Computed properties of Hf2Zr2GeO10 (R-3m)

This crystal was modelled from Hf2Zr2TiO10 (R-3m; itself made from ZrO2 by substitution) by replacing Ti by Ge.

Method
The DFT code relaxed the cell in PBEsol, with the DFT code's soft PAW datasets, plane waves to 420 eV, Gaussian smearing of 0.1 eV. That geometry also served for the hybrid PBEsol0. A copy was also relaxed with the machine-learned potential MACE-MPA-0.

Computing times, on virtual CPUs of a shared Intel Xeon (Granite Rapids) server
Method | k-points | One run
PBEsol | 10×10×10 | 3.2 min on 2 CPUs
r2SCAN | 10×10×10 | 3.5 min on 2 CPUs
PBEsol0 | 5×5×5 | 2.9 min on 6 CPUs
MACE-MPA-0 | n/a | under 1 s on 1 CPU
One run is the wall time to compute the 15-atom cell from scratch, at fixed geometry with those k-points, plus any analysis of its bands, orbitals and charges, which differs between methods.

A machine-learned potential finds that this structure, once disturbed, distorts and gains at least 98 meV per atom. The PBEsol0 k-mesh misses a band edge, which was reached by a step of 0.15 eV along the PBEsol bands.

Structure
The crystal is trigonal (R-3m). Its primitive cell in POSCAR format:
Hf2Zr2GeO10
1.0
1.7742 3.073 0
-1.7742 3.073 0
0 -2.0487 14.3637
O Ge Zr Hf
10 1 2 2
Direct
0.5459 0.5459 0.6377
0.8472 0.8472 0.5416
0.1528 0.1528 0.4584
0.4541 0.4541 0.3623
0.7527 0.7527 0.258
0.0516 0.0516 0.1549
0.3502 0.3502 0.0507
0.6498 0.6498 0.9493
0.9484 0.9484 0.8451
0.2473 0.2473 0.742
0.5 0.5 0.5
0.7009 0.7009 0.1027
0.2991 0.2991 0.8973
0.8968 0.8968 0.6905
0.1032 0.1032 0.3095

Stability
At 0 K, MACE-MPA-0 finds it unstable, with imaginary vibration at the zone centre (down to 122i cm⁻¹).

Properties
Property | Method and value
Band gap (eV) | PBEsol gives 2.35, PBEsol0 gives 4.52
Formation energy (eV/atom) | PBEsol gives −2.989, MACE-MPA-0 gives −3.077
Volume per atom (Å³) | PBEsol gives 10.44, MACE-MPA-0 gives 10.80
Bulk modulus (GPa) | MACE-MPA-0 gives 232

In PBEsol the gap is indirect; the valence edge is mainly O p; the conduction edge is mainly Ge s and O p.